Relaxed structures: Co2N

In Co2N, every N atom was replaced by C, O or P. Each began in the structure of Co2N, and the atoms and the lattice relaxed within its symmetry.

Co2C (P-31m), relaxed in r2SCAN (VASP):
{"group": "P-31m", "cell": {"a": 4.649, "c": 4.277}, "sites": [["C", "1a", 0, 0, 0], ["C", "2d", "1/3", "2/3", 0.5], ["Co", "6k", 0, 0.3428, 0.245]]}

Co2C (P-31m), relaxed in PBEsol (VASP):
{"group": "P-31m", "cell": {"a": 4.611, "c": 4.286}, "sites": [["C", "1a", 0, 0, 0], ["C", "2d", "1/3", "2/3", 0.5], ["Co", "6k", 0, 0.3423, 0.2451]]}

Co2O (P-31m), spin-polarized, relaxed in r2SCAN (VASP):
{"group": "P-31m", "cell": {"a": 4.766, "c": 4.827}, "sites": [["Co", "6k", 0, 0.364, 0.214], ["O", "1a", 0, 0, 0], ["O", "2d", "1/3", "2/3", 0.5]]}

Co2O (P-31m), spin-polarized, relaxed in PBEsol (VASP):
{"group": "P-31m", "cell": {"a": 4.613, "c": 4.838}, "sites": [["Co", "6k", 0, 0.3587, 0.2143], ["O", "1a", 0, 0, 0], ["O", "2d", "1/3", "2/3", 0.5]]}

Co2C (P-31m), held on the lattice of Co2N, relaxed in r2SCAN (VASP):
{"group": "P-31m", "cell": {"a": 4.675, "c": 4.221}, "sites": [["C", "1a", 0, 0, 0], ["C", "2d", "1/3", "2/3", 0.5], ["Co", "6k", 0, 0.3426, 0.2454]]}

Co2C (P-31m), held on the lattice of Co2N, relaxed in PBEsol (VASP):
{"group": "P-31m", "cell": {"a": 4.63, "c": 4.234}, "sites": [["C", "1a", 0, 0, 0], ["C", "2d", "1/3", "2/3", 0.5], ["Co", "6k", 0, 0.3421, 0.2453]]}
